Relaxed structures: Nb2CN

In Nb2CN, every Nb atom was replaced by Ti, Zr or Hf. Each began in the structure of Nb2CN, and the atoms and the lattice relaxed within its symmetry.

Nb2CN (Pmma), relaxed in r2SCAN (our DFT code):
{"group": "Pmma", "cell": {"a": 5.453, "b": 3.046, "c": 5.253}, "sites": [["C", "2a", 0, 0, 0], ["N", "2d", 0, 0.5, 0.5], ["Nb", "2e", 0.25, 0, 0.6685], ["Nb", "2f", 0.25, 0.5, 0.1654]]}

Nb2CN (Pmma), relaxed in PBEsol (our DFT code):
{"group": "Pmma", "cell": {"a": 5.4, "b": 3.031, "c": 5.223}, "sites": [["C", "2a", 0, 0, 0], ["N", "2d", 0, 0.5, 0.5], ["Nb", "2e", 0.25, 0, 0.6672], ["Nb", "2f", 0.25, 0.5, 0.166]]}

Nb2CN (Pmma), relaxed in rev-vdW-DF2 (VASP):
{"group": "Pmma", "cell": {"a": 5.476, "b": 3.061, "c": 5.276}, "sites": [["C", "2a", 0, 0, 0], ["N", "2d", 0, 0.5, 0.5], ["Nb", "2e", 0.25, 0, 0.6679], ["Nb", "2f", 0.25, 0.5, 0.1654]]}

Nb2CN (Pmma), relaxed in r2SCAN+SOC (our DFT code):
{"group": "Pmma", "cell": {"a": 5.453, "b": 3.046, "c": 5.252}, "sites": [["C", "2a", 0, 0, 0], ["N", "2d", 0, 0.5, 0.5], ["Nb", "2e", 0.25, 0, 0.6684], ["Nb", "2f", 0.25, 0.5, 0.1655]]}

Ti2CN (Pmma), relaxed in r2SCAN (our DFT code) (doubtful: two programs disagree under PBEsol):
{"group": "Pmma", "cell": {"a": 5.016, "b": 3.007, "c": 5.209}, "sites": [["C", "2a", 0, 0, 0], ["N", "2d", 0, 0.5, 0.5], ["Ti", "2e", 0.25, 0, 0.664], ["Ti", "2f", 0.25, 0.5, 0.1715]]}

Ti2CN (Pmma), relaxed in PBEsol (our DFT code) (doubtful: two programs disagree under PBEsol):
{"group": "Pmma", "cell": {"a": 4.956, "b": 2.991, "c": 5.187}, "sites": [["C", "2a", 0, 0, 0], ["N", "2d", 0, 0.5, 0.5], ["Ti", "2e", 0.25, 0, 0.6627], ["Ti", "2f", 0.25, 0.5, 0.1727]]}

Ti2CN (Pmma), relaxed in rev-vdW-DF2 (VASP):
{"group": "Pmma", "cell": {"a": 5.001, "b": 3.007, "c": 5.215}, "sites": [["C", "2a", 0, 0, 0], ["N", "2d", 0, 0.5, 0.5], ["Ti", "2e", 0.25, 0, 0.6631], ["Ti", "2f", 0.25, 0.5, 0.1722]]}

Ti2CN (Pmma), relaxed in r2SCAN+SOC (our DFT code):
{"group": "Pmma", "cell": {"a": 5.016, "b": 3.007, "c": 5.21}, "sites": [["C", "2a", 0, 0, 0], ["N", "2d", 0, 0.5, 0.5], ["Ti", "2e", 0.25, 0, 0.664], ["Ti", "2f", 0.25, 0.5, 0.1716]]}

Zr2CN (Pmma), relaxed in rev-vdW-DF2 (VASP):
{"group": "Pmma", "cell": {"a": 5.445, "b": 3.254, "c": 5.626}, "sites": [["C", "2a", 0, 0, 0], ["N", "2d", 0, 0.5, 0.5], ["Zr", "2e", 0.25, 0, 0.6644], ["Zr", "2f", 0.25, 0.5, 0.1697]]}

Zr2CN (Pmma), relaxed in r2SCAN+SOC (our DFT code):
{"group": "Pmma", "cell": {"a": 5.478, "b": 3.256, "c": 5.626}, "sites": [["C", "2a", 0, 0, 0], ["N", "2d", 0, 0.5, 0.5], ["Zr", "2e", 0.25, 0, 0.6657], ["Zr", "2f", 0.25, 0.5, 0.1688]]}

Hf2CN (Pmma), relaxed in r2SCAN (our DFT code) (doubtful: two programs disagree under PBEsol):
{"group": "Pmma", "cell": {"a": 5.415, "b": 3.209, "c": 5.543}, "sites": [["C", "2a", 0, 0, 0], ["Hf", "2e", 0.25, 0, 0.6669], ["Hf", "2f", 0.25, 0.5, 0.1677], ["N", "2d", 0, 0.5, 0.5]]}

Hf2CN (Pmma), relaxed in PBEsol (our DFT code) (doubtful: two programs disagree under PBEsol):
{"group": "Pmma", "cell": {"a": 5.351, "b": 3.196, "c": 5.527}, "sites": [["C", "2a", 0, 0, 0], ["Hf", "2e", 0.25, 0, 0.6651], ["Hf", "2f", 0.25, 0.5, 0.1689], ["N", "2d", 0, 0.5, 0.5]]}

Hf2CN (Pmma), relaxed in rev-vdW-DF2 (VASP):
{"group": "Pmma", "cell": {"a": 5.386, "b": 3.205, "c": 5.542}, "sites": [["C", "2a", 0, 0, 0], ["Hf", "2e", 0.25, 0, 0.6653], ["Hf", "2f", 0.25, 0.5, 0.1689], ["N", "2d", 0, 0.5, 0.5]]}

Hf2CN (Pmma), relaxed in r2SCAN+SOC (our DFT code):
{"group": "Pmma", "cell": {"a": 5.417, "b": 3.205, "c": 5.538}, "sites": [["C", "2a", 0, 0, 0], ["Hf", "2e", 0.25, 0, 0.6671], ["Hf", "2f", 0.25, 0.5, 0.1673], ["N", "2d", 0, 0.5, 0.5]]}

Hf2CN (Pmma), held on the lattice of Nb2CN, relaxed in r2SCAN (our DFT code):
{"group": "Pmma", "cell": {"a": 5.452, "b": 3.046, "c": 5.253}, "sites": [["C", "2a", 0, 0, 0], ["Hf", "2e", 0.25, 0, 0.6669], ["Hf", "2f", 0.25, 0.5, 0.1654], ["N", "2d", 0, 0.5, 0.5]]}

Hf2CN (Pmma), held on the lattice of Nb2CN, relaxed in PBEsol (our DFT code):
{"group": "Pmma", "cell": {"a": 5.4, "b": 3.031, "c": 5.223}, "sites": [["C", "2a", 0, 0, 0], ["Hf", "2e", 0.25, 0, 0.6658], ["Hf", "2f", 0.25, 0.5, 0.1662], ["N", "2d", 0, 0.5, 0.5]]}

Hf2CN (Pmma), held on the lattice of Nb2CN, relaxed in rev-vdW-DF2 (VASP):
{"group": "Pmma", "cell": {"a": 5.476, "b": 3.061, "c": 5.276}, "sites": [["C", "2a", 0, 0, 0], ["Hf", "2e", 0.25, 0, 0.6663], ["Hf", "2f", 0.25, 0.5, 0.166], ["N", "2d", 0, 0.5, 0.5]]}

Hf2CN (Pmma), held on the lattice of Nb2CN, relaxed in r2SCAN+SOC (our DFT code):
{"group": "Pmma", "cell": {"a": 5.453, "b": 3.046, "c": 5.252}, "sites": [["C", "2a", 0, 0, 0], ["Hf", "2e", 0.25, 0, 0.667], ["Hf", "2f", 0.25, 0.5, 0.1654], ["N", "2d", 0, 0.5, 0.5]]}
